Relaxed structures: NbGe2

In NbGe2, one Nb atom in 9 was replaced by Mn, Zr or W. All runs used one cell of 27 atoms, in which the atoms and the lattice relaxed.

NbGe2 (P3212), relaxed in PBEsol:
{"group": "P3_212", "cell": {"a": 4.942, "c": 6.756}, "sites": [["Ge", "3a", 0.0055, 0.5028, 0], ["Ge", "3a", 0.1691, 0.3382, "1/3"], ["Nb", "3a", 0.3339, 0.1669, 0]]}

Mn substituting for Nb in NbGe2 (P3212), 1 in 9, spin-polarized, relaxed in PBEsol:
27
Lattice="4.9047 0 6.7454 -2.4522 4.2705 6.7452 -2.4522 -4.2705 6.7452" pbc="T T T"
Ge -1.24 -0.684 4.54
Ge 1.207 0.709 4.49
Nb -1.23 2.129 4.486
Ge -2.452 -2.878 6.745
Mn -2.452 0.003 6.745
Nb 2.436 0 6.737
Ge -0.014 1.401 6.731
Ge -2.452 2.873 6.745
Ge -0.007 -1.403 6.752
Nb -1.226 -2.126 8.992
Ge 1.205 -0.698 8.995
Ge -1.236 0.686 8.956
Ge 3.696 0.7 8.989
Nb 1.221 2.132 8.978
Ge -1.249 3.56 8.998
Nb 1.226 -2.126 11.243
Ge -1.205 -0.698 11.241
Ge -3.696 0.7 11.247
Ge 1.249 3.56 11.238
Ge 1.236 0.686 11.28
Nb -1.221 2.132 11.258
Ge 0.007 -1.403 13.483
Nb -2.435 0 13.499
Ge 0.015 1.401 13.505
Ge 1.24 -0.684 15.696
Ge -1.206 0.709 15.746
Nb 1.23 2.129 15.75

Mn substituting for Nb in NbGe2 (P3212), 1 in 9, spin-polarized, relaxed in r2SCAN (doubtful):
27
Lattice="4.9494 0 6.7868 -2.4788 4.315 6.7897 -2.4788 -4.315 6.7897" pbc="T T T"
Ge -1.245 -0.701 4.531
Ge 1.212 0.724 4.517
Nb -1.26 2.142 4.522
Ge -2.479 -2.95 6.79
Ge 0.007 -1.423 6.793
Mn -2.479 -0.019 6.79
Nb 2.454 0.004 6.777
Ge -0.003 1.422 6.778
Ge -2.479 2.946 6.79
Nb -1.247 -2.145 9.044
Ge 1.213 -0.708 9.05
Ge -1.245 0.698 9.038
Ge 3.73 0.708 9.046
Nb 1.224 2.16 9.045
Ge -1.264 3.603 9.057
Nb 1.238 -2.145 11.323
Ge -1.221 -0.708 11.316
Ge -3.738 0.708 11.32
Ge 1.237 0.698 11.328
Nb -1.232 2.16 11.321
Ge 1.256 3.603 11.309
Ge -0.015 -1.423 13.574
Nb -2.462 0.004 13.59
Ge -0.005 1.422 13.589
Ge 1.237 -0.701 15.835
Ge -1.221 0.724 15.85
Nb 1.252 2.142 15.844

Zr substituting for Nb in NbGe2 (P3212), 1 in 9, relaxed in PBEsol:
27
Lattice="4.9601 0 6.7836 -2.4805 4.2933 6.7839 -2.4805 -4.2933 6.7839" pbc="T T T"
Ge -1.212 -0.719 4.487
Ge 1.221 0.71 4.519
Nb -1.253 2.135 4.534
Ge -2.481 -2.92 6.784
Ge 0.02 -1.418 6.782
Zr -2.481 -0.005 6.784
Nb 2.475 0 6.781
Ge 0.019 1.416 6.788
Ge -2.481 2.92 6.784
Nb -1.252 -2.142 9.037
Ge 1.223 -0.709 9.044
Ge 3.735 0.706 9.045
Ge -1.255 3.593 9.044
Ge -1.218 0.715 9.074
Nb 1.234 2.156 9.053
Nb 1.251 -2.142 11.314
Ge -1.224 -0.709 11.308
Ge -3.736 0.706 11.307
Ge 1.217 0.715 11.278
Nb -1.235 2.156 11.298
Ge 1.254 3.593 11.307
Ge -0.02 -1.418 13.569
Nb -2.476 0 13.57
Ge -0.02 1.416 13.564
Ge -1.222 0.71 15.833
Nb 1.252 2.135 15.818
Ge 1.211 -0.719 15.865

Zr substituting for Nb in NbGe2 (P3212), 1 in 9, relaxed in r2SCAN:
27
Lattice="5.0016 0 6.8043 -2.5016 4.3268 6.8049 -2.5016 -4.3268 6.8049" pbc="T T T"
Ge -1.216 -0.724 4.498
Ge 1.226 0.713 4.531
Nb -1.266 2.151 4.548
Ge -2.502 -2.952 6.805
Ge 0.023 -1.424 6.804
Zr -2.502 -0.006 6.805
Nb 2.495 0 6.802
Ge 0.022 1.422 6.809
Ge -2.502 2.952 6.805
Nb -1.265 -2.158 9.064
Ge 1.228 -0.713 9.072
Ge -1.223 0.719 9.103
Ge 3.77 0.709 9.072
Nb 1.243 2.173 9.083
Ge -1.269 3.625 9.071
Ge -1.23 -0.713 11.342
Ge -3.772 0.709 11.342
Ge 1.222 0.719 11.311
Nb -1.245 2.173 11.331
Ge 1.267 3.625 11.343
Nb 1.263 -2.158 11.35
Ge -0.025 -1.424 13.61
Nb -2.496 0 13.612
Ge -0.024 1.422 13.605
Ge 1.214 -0.724 15.916
Ge -1.228 0.713 15.883
Nb 1.265 2.151 15.866

W substituting for Nb in NbGe2 (P3212), 1 in 9, relaxed in PBEsol:
27
Lattice="4.9239 0 6.7436 -2.4611 4.2723 6.743 -2.4611 -4.2723 6.743" pbc="T T T"
Ge -1.21 -0.688 4.513
Ge 1.215 0.696 4.496
Nb -1.217 2.146 4.485
Ge -2.461 -2.849 6.743
W -2.461 0 6.743
Nb 2.464 -0.002 6.744
Ge -0.007 1.4 6.736
Ge -2.461 2.848 6.743
Ge -0.006 -1.403 6.75
Nb -1.222 -2.139 9
Ge 1.214 -0.697 8.992
Ge -1.211 0.696 8.976
Ge 3.713 0.702 8.989
Nb 1.233 2.131 8.981
Ge -1.254 3.567 8.992
Nb 1.224 -2.139 11.229
Ge -1.213 -0.697 11.237
Ge -3.711 0.702 11.24
Nb -1.232 2.131 11.248
Ge 1.256 3.567 11.238
Ge 1.212 0.696 11.253
Ge 0.008 -1.403 13.479
Nb -2.462 -0.002 13.486
Ge 0.008 1.4 13.494
Ge 1.212 -0.688 15.716
Ge -1.213 0.696 15.734
Nb 1.219 2.146 15.744

W substituting for Nb in NbGe2 (P3212), 1 in 9, relaxed in r2SCAN:
27
Lattice="4.9598 0 6.7608 -2.4788 4.3049 6.76 -2.4788 -4.3049 6.76" pbc="T T T"
Ge -1.216 -0.687 4.528
Ge 1.22 0.697 4.508
Nb -1.222 2.166 4.494
Ge -2.479 -2.869 6.76
Ge -0.008 -1.409 6.768
W -2.479 -0.001 6.76
Nb 2.483 -0.002 6.761
Ge -0.009 1.405 6.752
Ge -2.479 2.868 6.76
Nb -1.228 -2.158 9.026
Ge 1.219 -0.698 9.015
Ge -1.216 0.697 8.997
Ge 3.745 0.705 9.012
Nb 1.243 2.145 9.003
Ge -1.269 3.596 9.015
Nb 1.23 -2.158 11.255
Ge -1.217 -0.698 11.266
Ge -3.742 0.705 11.269
Ge 1.218 0.697 11.284
Nb -1.241 2.145 11.278
Ge 1.271 3.596 11.266
Ge 0.01 -1.409 13.512
Nb -2.481 -0.002 13.52
Ge 0.011 1.405 13.529
Ge 1.218 -0.687 15.753
Ge -1.218 0.697 15.772
Nb 1.224 2.166 15.787
